Relaxed structures from a DFT study of Hf on In's site in InSb (F-43m)

They can include metastable forms and reference structures, such as a clean host or a free molecule. Learned potentials proposed many of the starting structures, and made any amorphous part.

A periodic cell (HfIn26Sb27, charge +1), relaxed in r2SCAN+rVV10:
54
Lattice="9.7811 0 -9.7811 0 9.7811 -9.7811 9.7811 9.7811 0" pbc="T T T"
Sb 11.332 11.361 -18.014
Sb 14.665 14.665 -17.927
Sb 17.905 17.93 -17.901
In 13.043 9.806 -16.298
Sb 11.422 8.167 -14.666
Sb 8.161 11.415 -14.653
Sb 14.676 11.447 -14.671
Sb 11.422 14.659 -14.687
Sb 17.927 14.666 -14.66
Sb 14.672 17.937 -14.672
In 6.522 6.528 -13.036
In 9.785 9.772 -13.031
In 16.302 9.794 -13.044
In 13.031 13.041 -13.027
Sb 11.409 4.905 -11.409
Sb 8.149 8.151 -11.41
Sb 14.668 8.163 -11.418
Sb 4.906 11.417 -11.398
Sb 11.408 11.41 -11.41
Sb 8.162 14.669 -11.406
Sb 14.677 14.667 -11.414
Sb 11.449 17.933 -11.432
Sb 17.991 11.384 -11.344
In 6.511 3.271 -9.752
In 9.78 6.529 -9.78
In 6.529 9.774 -9.776
In 13.03 9.773 -9.785
In 9.782 13.031 -9.779
Hf 9.767 19.45 -9.794
In 3.289 6.509 -9.746
Sb 8.151 4.903 -8.152
Sb 11.41 8.149 -8.151
Sb 8.154 11.408 -8.153
Sb 14.648 11.413 -8.159
Sb 11.401 14.67 -8.156
Sb 4.897 8.168 -8.137
In 6.496 0.056 -6.494
In 3.258 3.274 -6.518
In 9.761 3.265 -6.522
In 0.025 6.509 -6.487
In 6.518 6.522 -6.513
In 13.043 6.529 -6.525
In 9.777 9.77 -6.529
In 6.538 13.044 -6.534
Sb 4.89 4.891 -4.889
Sb 8.149 8.157 -4.89
Sb 11.399 11.413 -4.909
In 3.287 0.055 -3.285
In 0.024 3.271 -3.262
In 6.522 3.272 -3.257
In 3.267 6.523 -3.263
In 9.775 6.503 -3.284
In 3.26 3.271 -0.017
In 6.5 6.508 -0.024

A periodic cell (HfIn26Sb27, charge -1), relaxed in r2SCAN+rVV10:
54
Lattice="9.7811 0 -9.7811 0 9.7811 -9.7811 9.7811 9.7811 0" pbc="T T T"
Sb 18.217 17.771 -18.223
Sb 11.439 11.495 -17.909
Sb 14.666 14.752 -17.899
In 16.526 19.3 -16.548
In 13.066 9.811 -16.293
In 13.158 16.464 -16.207
Sb 8.128 11.363 -14.799
Sb 11.42 8.171 -14.683
Sb 14.683 11.47 -14.68
Sb 11.471 14.769 -14.677
Sb 17.895 14.757 -14.696
Sb 14.707 18.245 -14.667
In 9.786 3.351 -13.102
In 9.76 9.826 -13.078
In 16.297 9.816 -13.055
In 16.234 16.447 -13.138
In 13.055 6.545 -13.04
In 13.033 13.081 -13.033
In 9.717 16.231 -13.034
In 12.806 19.293 -12.866
Sb 4.771 11.345 -11.462
Sb 8.075 14.531 -11.496
Sb 14.683 14.758 -11.466
Sb 11.414 4.929 -11.404
Sb 8.152 8.177 -11.432
Sb 14.689 8.175 -11.407
Sb 11.421 11.412 -11.428
Sb 17.912 11.514 -11.442
Sb 11.146 17.781 -11.147
In 6.533 16.229 -9.855
Hf 9.785 0.146 -9.79
In 6.479 3.353 -9.779
In 9.802 6.589 -9.773
In 6.496 9.818 -9.825
In 13.077 9.835 -9.761
In 9.782 13.045 -9.797
In 3.265 6.464 -9.723
Sb 8.173 4.936 -8.152
Sb 4.893 8.169 -8.16
Sb 8.147 11.406 -8.166
Sb 11.446 8.194 -8.13
Sb 14.792 11.38 -8.134
Sb 11.483 14.545 -8.106
In 6.543 13.078 -6.558
In 3.335 3.132 -6.463
In 9.795 3.339 -6.458
In 0.089 6.462 -6.537
In 6.528 6.547 -6.513
In 9.807 9.831 -6.501
Sb 4.893 4.891 -4.894
Sb 8.165 8.175 -4.881
Sb 11.432 11.386 -4.795
In 6.445 3.105 -3.346
In 3.324 3.316 -0.013

A periodic cell (HfIn26Sb27, charge -1, atomic moments summing to 1.1 μB), relaxed in r2SCAN+rVV10:
54
Lattice="9.7811 0 -9.7811 0 9.7811 -9.7811 9.7811 9.7811 0" pbc="T T T"
Sb 17.96 17.914 -17.956
Sb 11.421 11.424 -17.927
Sb 14.676 14.681 -17.932
In 9.801 13.053 -16.287
In 13.064 16.316 -16.285
In 16.321 19.521 -16.326
Sb 11.413 8.154 -14.675
Sb 8.146 11.408 -14.686
Sb 14.673 11.416 -14.667
Sb 11.425 14.683 -14.669
Sb 17.927 14.676 -14.676
Sb 14.661 17.978 -14.655
In 16.286 16.311 -13.057
In 13.048 6.532 -13.036
In 9.778 9.788 -13.044
In 6.519 13.027 -13.046
In 13.051 13.057 -13.035
In 9.823 16.311 -13.02
In 12.991 19.522 -12.993
Sb 11.418 4.895 -11.412
Sb 8.151 8.144 -11.415
Sb 14.681 8.159 -11.407
Sb 4.88 11.404 -11.418
Sb 11.41 11.417 -11.41
Sb 17.958 11.409 -11.423
Sb 8.149 14.661 -11.429
Sb 14.675 14.685 -11.405
Sb 11.314 17.99 -11.331
In 9.776 6.511 -9.772
In 6.507 9.771 -9.784
In 13.044 9.787 -9.772
In 3.276 13.046 -9.774
In 9.771 13.046 -9.774
In 16.306 13.029 -9.813
In 6.534 16.29 -9.783
In 12.999 16.316 -9.828
Hf 9.755 0.032 -9.739
Sb 4.875 8.131 -8.164
Sb 8.147 11.393 -8.153
Sb 14.687 11.41 -8.15
Sb 8.143 4.876 -8.15
Sb 11.411 8.146 -8.146
Sb 11.419 14.663 -8.15
In 3.268 3.254 -6.524
In 6.518 6.52 -6.532
In 3.277 9.787 -6.525
In 9.782 9.779 -6.503
In 6.524 13.038 -6.527
In 9.783 16.29 -6.521
Sb 4.889 4.891 -4.889
Sb 8.154 8.128 -4.89
Sb 11.423 11.412 -4.885
In 0.003 3.275 -3.276
In 6.534 9.786 -3.273

A periodic cell (HfIn26Sb27, charge -3), relaxed in r2SCAN+rVV10:
54
Lattice="9.7811 0 -9.7811 0 9.7811 -9.7811 9.7811 9.7811 0" pbc="T T T"
Sb 18.309 17.859 -18.34
Sb 14.696 14.771 -17.857
Sb 11.543 11.57 -17.794
In 16.548 19.194 -16.577
In 16.283 13.033 -16.3
In 9.819 13.145 -16.184
In 13.169 16.465 -16.173
Sb 8.108 11.348 -14.832
Sb 11.372 8.113 -14.702
Sb 14.654 11.395 -14.684
Sb 17.864 14.739 -14.683
Sb 11.499 14.783 -14.623
Sb 14.695 18.29 -14.639
In 9.751 9.824 -13.095
In 6.446 12.857 -13.11
In 19.532 13.108 -13.093
In 16.201 16.43 -13.142
In 13.047 6.536 -13.041
In 16.302 9.802 -13.046
In 13.055 13.04 -13.046
In 9.747 16.26 -12.98
In 12.724 19.195 -12.815
Sb 4.716 11.331 -11.471
Sb 8.063 14.53 -11.494
Sb 14.685 14.732 -11.462
Sb 11.41 4.91 -11.399
Sb 14.701 8.148 -11.396
Sb 8.132 8.176 -11.432
Sb 11.417 11.394 -11.42
Sb 17.929 11.446 -11.442
Sb 10.981 17.873 -11.023
In 9.793 6.583 -9.768
In 6.456 9.818 -9.82
In 9.768 13.041 -9.789
In 3.365 13.127 -9.761
In 16.271 13.081 -9.811
In 12.954 16.248 -9.814
In 6.574 16.252 -9.807
Hf 9.848 0.35 -9.695
In 13.093 9.827 -9.75
Sb 8.169 4.902 -8.152
Sb 4.854 8.108 -8.197
Sb 8.129 11.39 -8.155
Sb 11.444 8.188 -8.113
Sb 14.822 11.362 -8.112
Sb 11.475 14.548 -8.098
In 9.772 16.24 -6.603
In 6.518 6.529 -6.527
In 3.266 9.727 -6.518
In 9.799 9.826 -6.474
In 13.09 12.883 -6.48
Sb 4.884 4.864 -4.898
Sb 8.159 8.141 -4.869
Sb 11.436 11.377 -4.758

A periodic cell (HfIn26Sb27, charge -3, atomic moments summing to 1.1 μB), relaxed in r2SCAN+rVV10:
54
Lattice="9.7811 0 -9.7811 0 9.7811 -9.7811 9.7811 9.7811 0" pbc="T T T"
In 13.124 13.124 -19.522
Sb 18.286 17.834 -18.298
Sb 14.692 14.781 -17.867
Sb 11.502 11.545 -17.83
In 16.551 19.218 -16.568
In 16.292 13.055 -16.306
In 9.831 13.143 -16.209
In 13.177 16.478 -16.164
Sb 8.118 11.358 -14.826
Sb 11.379 8.121 -14.706
Sb 14.665 11.413 -14.676
Sb 17.875 14.752 -14.685
Sb 11.487 14.788 -14.631
Sb 14.703 18.311 -14.636
In 9.749 9.817 -13.097
In 6.438 12.854 -13.113
In 19.51 13.11 -13.081
In 16.196 16.439 -13.147
In 13.039 6.536 -13.042
In 16.307 9.804 -13.037
In 13.046 13.056 -13.038
In 9.735 16.244 -12.98
In 12.734 19.218 -12.828
Sb 4.716 11.337 -11.461
Sb 8.058 14.515 -11.491
Sb 14.675 14.746 -11.454
Sb 11.41 4.911 -11.402
Sb 14.696 8.147 -11.4
Sb 8.134 8.171 -11.432
Sb 11.417 11.389 -11.424
Sb 17.927 11.454 -11.429
Sb 11.032 17.835 -11.062
In 9.795 6.58 -9.768
In 6.457 9.813 -9.823
In 9.769 13.03 -9.789
In 16.274 13.09 -9.827
In 6.577 16.25 -9.81
In 12.962 16.235 -9.787
Hf 9.834 0.269 -9.723
In 13.094 9.825 -9.748
Sb 8.163 4.911 -8.153
Sb 4.855 8.119 -8.186
Sb 8.125 11.387 -8.152
Sb 11.445 8.185 -8.113
Sb 14.824 11.363 -8.118
Sb 11.479 14.52 -8.093
In 9.791 16.228 -6.599
In 6.519 6.533 -6.527
In 3.265 9.757 -6.517
In 9.803 9.828 -6.474
In 13.107 12.878 -6.469
Sb 4.887 4.872 -4.894
Sb 8.159 8.145 -4.869
Sb 11.43 11.385 -4.76

A periodic cell (HfIn26Sb27, charge -2, atomic moments summing to 0.6 μB), relaxed in r2SCAN+rVV10:
54
Lattice="9.7811 0 -9.7811 0 9.7811 -9.7811 9.7811 9.7811 0" pbc="T T T"
Sb 18.278 17.802 -18.29
Sb 11.473 11.509 -17.876
Sb 14.664 14.75 -17.889
In 16.546 19.243 -16.576
In 16.308 13.072 -16.322
In 9.805 13.119 -16.235
In 13.161 16.465 -16.201
Sb 8.116 11.356 -14.823
Sb 11.408 8.158 -14.694
Sb 14.675 11.446 -14.684
Sb 11.48 14.767 -14.676
Sb 17.887 14.759 -14.693
Sb 14.701 18.271 -14.668
In 9.774 3.349 -13.102
In 9.76 9.835 -13.091
In 16.299 9.811 -13.056
In 6.452 12.881 -13.122
In 16.221 16.45 -13.147
In 13.054 6.551 -13.038
In 13.046 13.076 -13.047
In 9.745 16.24 -13.016
In 12.765 19.227 -12.841
Sb 4.747 11.335 -11.481
Sb 17.908 11.498 -11.461
Sb 8.071 14.539 -11.497
Sb 14.689 14.754 -11.47
Sb 11.416 4.925 -11.402
Sb 8.146 8.186 -11.438
Sb 14.703 8.167 -11.4
Sb 11.425 11.416 -11.43
Sb 11.07 17.803 -11.075
Hf 9.801 0.239 -9.776
In 6.489 3.339 -9.8
In 9.801 6.596 -9.774
In 6.482 9.828 -9.826
In 13.09 9.842 -9.76
In 3.335 13.093 -9.787
In 9.783 13.055 -9.795
In 6.551 16.238 -9.822
In 13.02 16.246 -9.756
Sb 8.174 4.929 -8.156
Sb 4.882 8.152 -8.174
Sb 8.143 11.411 -8.162
Sb 11.446 8.204 -8.126
Sb 14.816 11.379 -8.127
Sb 11.489 14.548 -8.095
In 9.835 16.252 -6.565
In 6.533 6.551 -6.518
In 3.284 9.791 -6.516
In 9.807 9.843 -6.486
In 13.116 12.902 -6.465
Sb 4.895 4.891 -4.894
Sb 8.172 8.165 -4.871
Sb 11.444 11.385 -4.77

A periodic cell (HfIn26Sb27, charge -2, atomic moments summing to 1.6 μB), relaxed in r2SCAN+rVV10:
54
Lattice="9.7811 0 -9.7811 0 9.7811 -9.7811 9.7811 9.7811 0" pbc="T T T"
In 13.075 13.07 -19.538
Sb 18.027 18.009 -18.049
Sb 11.465 11.45 -17.89
Sb 14.694 14.699 -17.92
In 16.358 19.523 -16.365
In 16.305 13.049 -16.297
In 9.815 13.075 -16.289
In 13.076 16.324 -16.284
Sb 11.396 8.127 -14.711
Sb 8.153 11.421 -14.7
Sb 14.68 11.413 -14.679
Sb 11.44 14.699 -14.671
Sb 17.929 14.692 -14.673
Sb 14.68 18.009 -14.678
In 9.793 9.787 -13.074
In 19.529 13.042 -13.051
In 13.061 13.053 -13.056
In 16.278 16.321 -13.075
In 13.039 6.539 -13.049
In 6.533 13.037 -13.043
In 9.822 16.312 -13.019
In 12.992 19.523 -13.003
Sb 11.421 4.884 -11.426
Sb 14.695 8.142 -11.414
Sb 8.153 8.157 -11.429
Sb 4.877 11.418 -11.425
Sb 11.426 11.408 -11.425
Sb 17.952 11.382 -11.416
Sb 8.159 14.675 -11.42
Sb 14.682 14.692 -11.422
Sb 11.308 18.005 -11.339
In 12.984 16.308 -9.85
Hf 9.827 0.122 -9.755
In 9.79 6.523 -9.792
In 6.509 9.784 -9.789
In 13.071 9.787 -9.786
In 9.789 13.04 -9.789
In 16.31 13.035 -9.835
In 6.565 16.316 -9.754
Sb 8.148 4.888 -8.163
Sb 4.869 8.127 -8.185
Sb 11.425 8.155 -8.153
Sb 8.153 11.404 -8.153
Sb 14.699 11.424 -8.155
Sb 11.419 14.671 -8.156
In 9.724 16.306 -6.588
In 6.523 6.534 -6.537
In 3.283 9.771 -6.515
In 9.794 9.786 -6.508
In 13.046 13.035 -6.534
Sb 4.894 4.892 -4.896
Sb 8.163 8.139 -4.888
Sb 11.423 11.426 -4.88
In 6.527 9.79 -3.274

A periodic cell (HfIn26Sb27, atomic moments summing to 0.6 μB), relaxed in r2SCAN+rVV10:
54
Lattice="9.7811 0 -9.7811 0 9.7811 -9.7811 9.7811 9.7811 0" pbc="T T T"
Sb 11.384 11.398 -17.96
Sb 17.953 17.909 -17.965
Sb 14.649 14.666 -17.937
In 13.065 9.817 -16.303
In 16.321 19.542 -16.33
Sb 11.429 8.175 -14.68
Sb 8.148 11.412 -14.691
Sb 14.68 11.458 -14.679
Sb 11.424 14.679 -14.687
Sb 17.935 14.689 -14.677
Sb 14.676 17.961 -14.681
In 6.523 6.547 -13.055
In 9.788 9.799 -13.056
In 16.3 9.817 -13.056
In 13.044 13.064 -13.032
In 13.029 19.541 -13.031
Sb 11.425 4.918 -11.418
Sb 8.159 8.169 -11.426
Sb 14.683 8.174 -11.417
Sb 4.894 11.415 -11.436
Sb 11.419 11.419 -11.419
Sb 17.969 11.42 -11.414
Sb 8.149 14.671 -11.42
Sb 14.703 14.674 -11.418
Sb 11.407 17.907 -11.388
In 6.534 3.268 -9.772
In 3.294 6.51 -9.777
In 9.79 6.548 -9.79
In 6.524 9.795 -9.796
In 13.053 9.799 -9.783
In 9.785 13.046 -9.792
Hf 9.777 19.534 -9.799
Sb 8.16 4.915 -8.159
Sb 4.903 8.169 -8.154
Sb 11.42 8.167 -8.155
Sb 8.156 11.416 -8.161
Sb 11.419 14.671 -8.163
Sb 14.682 11.421 -8.149
In 3.267 3.271 -6.522
In 9.774 3.279 -6.52
In 0.031 6.522 -6.515
In 6.531 6.542 -6.52
In 13.053 6.542 -6.522
In 9.79 9.796 -6.524
In 6.538 13.065 -6.541
Sb 4.896 4.904 -4.9
Sb 8.158 8.172 -4.892
Sb 11.425 11.415 -4.892
In 0.031 3.293 -3.283
In 6.526 3.267 -3.28
In 3.279 6.547 -3.269
In 9.778 6.512 -3.277
In 3.262 3.257 -0.024
In 6.503 6.506 -0.007

A periodic cell (HfIn63Sb64, charge +1), relaxed in r2SCAN+rVV10:
128
Lattice="-13.0415 0 13.0415 0 13.0415 13.0415 -13.0415 13.0415 0" pbc="T T T"
In -3.273 3.27 0.025
In -6.513 6.517 0.01
In -9.76 9.765 0.019
In -3.28 0.025 3.28
In -6.528 3.27 3.267
In -0.024 3.271 3.268
In -9.778 6.526 3.265
In -3.268 6.53 3.269
In -13.025 9.764 3.283
In -6.519 9.783 3.27
In -9.77 13.034 3.272
Sb -4.893 4.894 4.893
Sb -8.149 8.153 4.894
Sb -11.412 11.418 4.897
Sb -14.67 14.672 4.902
In -6.52 0.013 6.521
In -9.78 3.271 6.517
In -3.264 3.271 6.526
In -13.034 6.518 6.531
In -6.521 6.523 6.524
In -0.006 6.516 6.511
In -16.3 9.789 6.529
In -9.774 9.785 6.522
In -3.265 9.783 6.523
In -13.04 13.043 6.534
In -6.521 13.041 6.52
In -9.784 16.305 6.527
Sb -8.151 4.892 8.151
Sb -11.41 8.159 8.151
Sb -4.89 8.153 8.151
Sb -14.671 11.415 8.157
Sb -8.15 11.418 8.152
Sb -17.928 14.676 8.153
Sb -11.411 14.676 8.155
Sb -14.669 17.935 8.153
In -9.761 0.024 9.762
In -13.019 3.271 9.772
In -6.515 3.271 9.778
In -16.3 6.528 9.786
In -9.774 6.531 9.774
In -3.26 6.525 9.778
In -19.557 9.789 9.786
In -13.039 9.786 9.785
In -6.521 9.783 9.774
In -0.009 9.761 9.758
In -16.299 13.049 9.785
In -9.783 13.044 9.783
In -3.272 13.031 9.769
In -13.042 16.304 9.784
In -6.526 16.304 9.785
In -9.781 19.561 9.786
Sb -11.412 4.906 11.411
Sb -14.672 8.157 11.412
Sb -8.15 8.158 11.41
Sb -17.925 11.415 11.413
Sb -11.412 11.417 11.412
Sb -4.897 11.416 11.412
Sb -21.179 14.672 11.413
Sb -14.669 14.676 11.414
Sb -8.155 14.675 11.411
Sb -17.928 17.936 11.411
Sb -11.407 17.93 11.412
Sb -14.665 21.188 11.413
In -9.773 3.272 13.017
In -13.043 6.534 13.042
In -6.528 6.517 13.032
In -16.299 9.786 13.046
In -9.785 9.785 13.038
In -3.28 9.763 13.023
In -19.549 13.042 13.045
In -13.042 13.045 13.042
In -6.535 13.041 13.04
In -16.3 16.304 13.041
In -9.782 16.302 13.046
In -13.041 19.551 13.042
Hf -13.043 26.057 13.041
Sb -24.479 14.649 14.644
Sb -14.674 4.905 14.672
Sb -17.932 8.158 14.674
Sb -11.411 8.156 14.671
Sb -21.185 11.417 14.672
Sb -14.67 11.416 14.671
Sb -8.157 11.413 14.671
Sb -17.927 14.675 14.672
Sb -11.412 14.673 14.67
Sb -4.906 14.671 14.672
Sb -21.197 17.929 14.673
Sb -14.67 17.929 14.674
Sb -8.155 17.935 14.673
Sb -17.938 21.188 14.674
Sb -11.415 21.187 14.669
Sb -14.666 24.461 14.667
In -9.783 6.528 16.298
In -13.044 9.784 16.299
In -6.524 9.788 16.297
In -16.299 13.044 16.301
In -9.784 13.047 16.3
In -19.555 16.306 16.299
In -13.038 16.302 16.302
In -16.297 19.562 16.299
Sb -14.672 8.158 17.933
Sb -17.929 11.417 17.932
Sb -11.411 11.411 17.926
Sb -21.191 14.683 17.932
Sb -14.67 14.675 17.929
Sb -8.156 14.675 17.932
Sb -24.449 17.929 17.924
Sb -17.931 17.937 17.933
Sb -11.413 17.936 17.93
Sb -21.189 21.193 17.928
Sb -14.676 21.189 17.942
Sb -17.935 24.451 17.935
In -13.042 13.04 19.549
In -9.78 9.786 19.554
In -16.299 16.305 19.557
In -19.561 19.568 19.563
Sb -14.667 11.416 21.188
Sb -17.932 14.681 21.192
Sb -11.412 14.671 21.181
Sb -21.19 17.936 21.191
Sb -14.675 17.929 21.199
Sb -24.443 21.185 21.181
Sb -17.931 21.196 21.195
Sb -21.188 24.451 21.189
Sb -14.648 14.65 24.479
Sb -17.926 17.929 24.451
Sb -21.183 21.189 24.451
Sb -24.459 24.463 24.461

A periodic cell (HfIn26Sb27, charge +1), relaxed in HSE06:
54
Lattice="9.7811 0 -9.7811 0 9.7811 -9.7811 9.7811 9.7811 0" pbc="T T T"
Sb 11.362 11.388 -17.985
Sb 14.661 14.661 -17.922
Sb 17.892 17.91 -17.889
In 13.052 9.793 -16.291
Sb 11.417 8.164 -14.663
Sb 8.157 11.415 -14.652
Sb 14.673 11.447 -14.673
Sb 11.426 14.659 -14.687
Sb 17.922 14.665 -14.658
Sb 14.671 17.931 -14.671
In 16.292 9.789 -13.053
In 6.524 6.531 -13.033
In 9.782 9.776 -13.029
In 13.031 13.041 -13.025
Sb 11.412 4.909 -11.412
Sb 8.152 8.152 -11.408
Sb 14.666 8.163 -11.415
Sb 4.911 11.416 -11.404
Sb 11.408 11.408 -11.408
Sb 17.966 11.406 -11.369
Sb 8.162 14.669 -11.404
Sb 14.681 14.665 -11.418
Sb 11.459 17.91 -11.446
In 9.779 6.529 -9.78
In 6.531 9.777 -9.778
In 13.03 9.776 -9.783
In 9.782 13.03 -9.779
Hf 9.769 19.462 -9.793
In 6.507 3.277 -9.745
In 3.296 6.501 -9.746
Sb 11.408 8.15 -8.154
Sb 8.155 11.407 -8.153
Sb 14.648 11.413 -8.156
Sb 11.401 14.668 -8.156
Sb 8.149 4.908 -8.149
Sb 4.901 8.164 -8.142
In 6.493 0.054 -6.492
In 3.257 3.276 -6.518
In 9.753 3.272 -6.514
In 0.027 6.501 -6.483
In 6.516 6.525 -6.508
In 13.04 6.532 -6.527
In 9.779 9.774 -6.529
In 6.538 13.043 -6.533
Sb 4.89 4.89 -4.89
Sb 8.151 8.16 -4.893
Sb 11.402 11.413 -4.908
In 3.29 0.054 -3.287
In 0.031 3.276 -3.268
In 6.524 3.277 -3.257
In 3.27 6.525 -3.266
In 9.768 6.496 -3.293
In 3.268 3.274 -0.029
In 6.49 6.498 -0.024

A periodic cell (HfIn26Sb27, net moment 1 μB), relaxed in HSE06:
54
Lattice="9.7811 0 -9.7811 0 9.7811 -9.7811 9.7811 9.7811 0" pbc="T T T"
Sb 11.392 11.408 -17.952
Sb 17.937 17.909 -17.952
Sb 14.656 14.668 -17.942
In 13.063 9.815 -16.307
Sb 11.429 8.175 -14.683
Sb 8.154 11.415 -14.691
Sb 14.68 11.45 -14.68
Sb 11.419 14.681 -14.679
Sb 17.94 14.688 -14.683
Sb 14.677 17.951 -14.681
In 6.529 6.54 -13.051
In 9.789 9.797 -13.055
In 16.3 9.815 -13.053
In 13.046 13.061 -13.034
In 13.038 19.553 -13.038
Sb 11.425 4.913 -11.417
Sb 8.16 8.168 -11.421
Sb 14.681 8.17 -11.42
Sb 4.895 11.42 -11.43
Sb 11.417 11.42 -11.418
Sb 17.964 11.426 -11.421
Sb 8.147 14.669 -11.422
Sb 14.699 14.675 -11.415
Sb 11.423 17.912 -11.403
In 6.535 3.266 -9.779
In 3.292 6.512 -9.779
In 9.79 6.541 -9.789
In 6.524 9.795 -9.794
In 13.053 9.797 -9.785
In 9.786 13.05 -9.79
Hf 9.778 19.537 -9.796
Sb 8.158 4.912 -8.16
Sb 4.903 8.167 -8.154
Sb 11.418 8.168 -8.158
Sb 8.157 11.419 -8.162
Sb 14.68 11.424 -8.152
Sb 11.424 14.67 -8.159
In 3.27 3.268 -6.518
In 9.777 3.281 -6.522
In 0.031 6.524 -6.519
In 6.532 6.54 -6.523
In 13.048 6.536 -6.527
In 9.788 9.796 -6.524
In 16.316 9.771 -6.543
In 6.536 13.061 -6.54
Sb 4.898 4.908 -4.9
Sb 8.154 8.172 -4.891
Sb 11.421 11.417 -4.892
In 0.027 3.292 -3.281
In 6.525 3.265 -3.281
In 3.274 6.543 -3.268
In 9.774 6.517 -3.274
In 3.261 3.258 -0.017
In 6.504 6.507 -0.009

A periodic cell (HfIn26Sb27, charge -1, net moment 2 μB), relaxed in HSE06:
54
Lattice="9.7811 0 -9.7811 0 9.7811 -9.7811 9.7811 9.7811 0" pbc="T T T"
In 13.053 13.047 -19.552
Sb 17.959 17.911 -17.954
Sb 11.423 11.428 -17.925
Sb 14.674 14.676 -17.93
In 9.802 13.05 -16.291
In 13.061 16.315 -16.29
In 16.322 19.52 -16.324
Sb 11.414 8.152 -14.679
Sb 8.146 11.409 -14.686
Sb 14.675 11.419 -14.668
Sb 11.424 14.678 -14.672
Sb 17.928 14.674 -14.672
Sb 14.662 17.973 -14.658
In 19.56 13.052 -13.052
In 16.29 16.311 -13.054
In 13.047 6.533 -13.038
In 9.78 9.786 -13.049
In 6.519 13.029 -13.046
In 13.048 13.049 -13.036
In 9.817 16.303 -13.025
In 12.993 19.524 -12.998
Sb 11.419 4.895 -11.414
Sb 8.152 8.149 -11.413
Sb 14.684 8.155 -11.409
Sb 4.879 11.407 -11.418
Sb 11.411 11.411 -11.409
Sb 17.947 11.418 -11.423
Sb 8.149 14.664 -11.423
Sb 14.674 14.681 -11.407
Sb 11.329 17.968 -11.344
In 9.78 6.513 -9.775
In 6.506 9.774 -9.784
In 13.05 9.785 -9.775
In 9.774 13.045 -9.776
In 16.304 13.035 -9.81
In 6.532 16.29 -9.775
In 13.007 16.31 -9.819
Hf 9.757 0.032 -9.746
Sb 4.875 8.137 -8.159
Sb 8.149 11.396 -8.154
Sb 8.144 4.882 -8.149
Sb 11.412 8.15 -8.149
Sb 14.687 11.411 -8.149
Sb 11.417 14.665 -8.15
In 6.52 6.523 -6.528
In 3.273 9.794 -6.521
In 9.783 9.78 -6.505
In 6.526 13.039 -6.526
In 13.049 13.033 -6.524
In 9.777 16.29 -6.522
Sb 4.89 4.891 -4.89
Sb 8.153 8.136 -4.885
Sb 11.419 11.412 -4.885
In 6.531 9.793 -3.268

A periodic cell (HfIn26Sb27, charge -3, net moment 2 μB), relaxed in HSE06:
54
Lattice="9.7811 0 -9.7811 0 9.7811 -9.7811 9.7811 9.7811 0" pbc="T T T"
In 13.117 13.116 -19.526
Sb 18.284 17.827 -18.294
Sb 14.684 14.771 -17.873
Sb 11.5 11.546 -17.833
In 16.55 19.224 -16.564
In 16.291 13.058 -16.302
In 9.827 13.133 -16.216
In 13.17 16.471 -16.171
Sb 8.116 11.361 -14.815
Sb 11.388 8.123 -14.706
Sb 14.666 11.414 -14.675
Sb 17.882 14.748 -14.681
Sb 11.479 14.779 -14.64
Sb 14.703 18.291 -14.638
In 9.755 9.816 -13.1
In 6.443 12.862 -13.108
In 19.513 13.105 -13.079
In 16.203 16.433 -13.14
In 13.043 6.535 -13.043
In 16.309 9.804 -13.035
In 13.048 13.059 -13.041
In 9.741 16.245 -12.982
In 12.74 19.222 -12.828
Sb 4.727 11.34 -11.461
Sb 8.065 14.525 -11.485
Sb 14.676 14.743 -11.45
Sb 11.41 4.914 -11.403
Sb 14.699 8.145 -11.401
Sb 8.134 8.18 -11.431
Sb 11.42 11.39 -11.427
Sb 17.92 11.462 -11.434
Sb 11.036 17.827 -11.065
In 9.794 6.581 -9.768
In 6.454 9.813 -9.818
In 13.097 9.825 -9.754
In 9.769 13.027 -9.79
In 16.275 13.089 -9.824
In 12.964 16.239 -9.786
In 6.577 16.25 -9.804
Hf 9.831 0.263 -9.729
Sb 8.163 4.913 -8.15
Sb 4.852 8.123 -8.178
Sb 8.123 11.389 -8.15
Sb 11.444 8.193 -8.115
Sb 14.817 11.365 -8.119
Sb 11.473 14.528 -8.099
In 9.791 16.233 -6.596
In 6.517 6.534 -6.524
In 3.262 9.767 -6.519
In 9.798 9.827 -6.471
In 13.101 12.883 -6.474
Sb 4.886 4.867 -4.895
Sb 8.156 8.144 -4.866
Sb 11.43 11.384 -4.766

A periodic cell (HfIn26Sb27, charge -2, net moment 1 μB), relaxed in HSE06:
54
Lattice="9.7811 0 -9.7811 0 9.7811 -9.7811 9.7811 9.7811 0" pbc="T T T"
Sb 18.271 17.801 -18.279
Sb 11.482 11.52 -17.87
Sb 14.668 14.749 -17.897
In 16.539 19.252 -16.564
In 16.306 13.072 -16.319
In 9.801 13.117 -16.238
In 13.151 16.452 -16.21
Sb 8.116 11.361 -14.811
Sb 11.411 8.155 -14.694
Sb 14.676 11.441 -14.684
Sb 11.472 14.761 -14.674
Sb 17.893 14.753 -14.689
Sb 14.698 18.242 -14.668
In 9.779 3.344 -13.102
In 9.764 9.833 -13.093
In 16.303 9.809 -13.053
In 6.457 12.889 -13.116
In 16.229 16.44 -13.137
In 13.056 6.546 -13.042
In 13.05 13.074 -13.049
In 9.747 16.248 -13.015
In 12.776 19.237 -12.844
Sb 4.757 11.342 -11.478
Sb 17.903 11.505 -11.468
Sb 8.081 14.548 -11.492
Sb 14.689 14.749 -11.463
Sb 11.415 4.928 -11.404
Sb 8.147 8.192 -11.436
Sb 14.7 8.165 -11.404
Sb 11.425 11.415 -11.431
Sb 11.076 17.805 -11.083
Hf 9.801 0.239 -9.774
In 6.489 3.332 -9.797
In 9.801 6.597 -9.775
In 6.48 9.827 -9.822
In 13.092 9.842 -9.764
In 3.332 13.096 -9.79
In 9.782 13.051 -9.795
In 6.554 16.244 -9.824
In 13.017 16.253 -9.76
Sb 8.173 4.93 -8.158
Sb 4.882 8.152 -8.171
Sb 8.14 11.411 -8.16
Sb 11.446 8.208 -8.128
Sb 14.806 11.38 -8.124
Sb 11.482 14.557 -8.103
In 9.833 16.254 -6.565
In 6.532 6.548 -6.519
In 3.28 9.79 -6.519
In 9.804 9.841 -6.487
In 13.109 12.91 -6.471
Sb 4.897 4.886 -4.898
Sb 8.169 8.165 -4.874
Sb 11.445 11.383 -4.78
